Relaxed structures: LiHg2TlTe4

The Li and Hg atoms of LiHg2TlTe4 were arranged in different patterns on the sites that they share. All patterns used one cell of 16 atoms with 6 of these sites, and the atoms and the lattice relaxed.

LiHg2TlTe4 (Fmm2), relaxed in PBEsol (VASP):
{"group": "Fmm2", "cell": {"a": 9.159, "b": 9.16, "c": 12.946}, "sites": [["Hg", "8b", 0.25, 0.25, 0.2501], ["Li", "4a", 0, 0, 0.9998], ["Te", "8c", 0, 0.2405, 0.8765], ["Te", "8d", 0.2401, 0, 0.1234], ["Tl", "4a", 0, 0, 0.5003]]}

LiHg2TlTe4 (C2), relaxed in PBEsol (VASP):
{"group": "C2", "cell": {"a": 9.158, "b": 12.919, "c": 6.475, "beta": 134.98}, "sites": [["Hg", "2a", 0, 0, 0], ["Hg", "2b", 0, 0.2494, 0.5], ["Li", "2b", 0, 0.7504, 0.5], ["Te", "4c", 0.2401, 0.8694, 0.4939], ["Te", "4c", 0.2455, 0.6307, 0.9851], ["Tl", "2a", 0, 0.4999, 0]]}
